Ba2GeO4 (P21/m)

This crystal was modelled from Ba2SiO4 (P21/m) by replacing Si by Ge.

We optimised the atoms and lattice with plane-wave HSE06 in VASP, keeping the symmetry. We then ran LAK (VASP) on the result. For comparison we relaxed it with r2SCAN (VASP) and the machine-learned potential MACE-MPA-0.

Computing times, on virtual CPUs of a shared Intel Xeon server
Method | k-points | One run
HSE06 (VASP) | 3×3×2 | 9.5 min on 16 CPUs
r2SCAN (VASP) | 4×4×3 | 3.6 min on 4 CPUs
LAK (VASP) | 4×4×3 | 6.2 min on 4 CPUs
DD-RSH-CAM (VASP) | 3×2×2 | 3.7 min on 16 CPUs
HSE06+BSE (VASP) | 4×4×3 | 27 min on 16 CPUs
MACE-MPA-0 | n/a | under 1 s on 1 CPU
One run is the wall time to compute the 14-atom cell from scratch, at fixed geometry with those k-points, plus any analysis of its bands, orbitals and charges, which differs between methods. One run of DD-RSH-CAM (VASP) leaves out the run for its permittivity. Semilocal runs correct the energies, forces and stresses of HSE06 (VASP) for a coarse k-mesh, and a single run's time leaves them out. The time of a method with +BSE in its name includes its semilocal bands and screening, but not the run whose gap it borrows.

The HSE06 k-mesh is coarse, which can put its gap about 0.05 eV off.

Band gap (eV): HSE06 gives 5.57, r2SCAN gives 4.59, LAK gives 4.59
Formation energy (eV/atom): HSE06 gives −2.545, r2SCAN gives −2.684, MACE-MPA-0 gives −2.552
Volume per atom (Å³): HSE06 gives 18.20, r2SCAN gives 18.03, MACE-MPA-0 gives 19.02
Bulk modulus (GPa): MACE-MPA-0 gives 42
Harmonic-mean electron mass (m_e): r2SCAN gives 0.439

In HSE06 the gap is direct; the valence edge is mainly O p. The hybrid DD-RSH-CAM in the program VASP disagrees on the band gap, giving 7.27 eV. TASK in the program GPAW has no result, as it didn't converge within the allowed steps. Excitons were added by the Bethe-Salpeter equation (HSE06+BSE, in VASP), on PBEsol bands moved rigidly to the gap of HSE06. The equation's k-mesh and limited bands can put its refractive index 5% off, or 10% near the absorption edge. HSE06's gap is often 1 to 3 eV too narrow in a wide-gap crystal, and about 1 eV in a thin film, which puts the excitons too low by as much, and an index up to 15% too high. In HSE06+BSE, the mean refractive index at 589 nm is 1.93.

At 0 K, MACE-MPA-0 finds a vibration that is very soft or unstable.

Monoclinic, P21/m (No. 11), with a = 5.930 Å, b = 6.095 Å, c = 7.483 Å, β = 109.6°
O 2e (0.445, 1/4, 0.665), 2e (0.389, 1/4, 0.040), 4f (0.049, 0.023, 0.733)
Ge 2e (0.244, 1/4, 0.792)
Ba 2e (0.183, 3/4, 0.021), 2e (0.704, 1/4, 0.432)

Ba has 6 O at 2.62 to 2.98 Å; Ge has 4 O at 1.76 Å.